Relaxed structures: Ga4Al2P3As3

In Ga4Al2P3As3, every As atom was replaced by N or Sb. Each began in the structure of Ga4Al2P3As3, and the atoms and the lattice relaxed within its symmetry.

Ga4Al2P3Sb3 (Pm), held on the lattice of Ga4Al2P3As3, relaxed in PBEsol:
{"group": "Pm", "cell": {"a": 6.8, "b": 3.928, "c": 9.627, "beta": 90.02}, "sites": [["Al", "1a", 0.3015, 0, 0.6748], ["Al", "1b", 0.8594, 0.5, 0.681], ["Ga", "1a", 0.669, 0, 0.3215], ["Ga", "1a", 0.9982, 0, 0.0051], ["Ga", "1b", 0.1668, 0.5, 0.2998], ["Ga", "1b", 0.5045, 0.5, 0.0169], ["P", "1a", 0.6698, 0, 0.0849], ["P", "1a", 0.9911, 0, 0.7655], ["P", "1b", 0.1664, 0.5, 0.0663], ["Sb", "1a", 0.3267, 0, 0.4106], ["Sb", "1b", 0.5028, 0.5, 0.7548], ["Sb", "1b", 0.8438, 0.5, 0.4187]]}
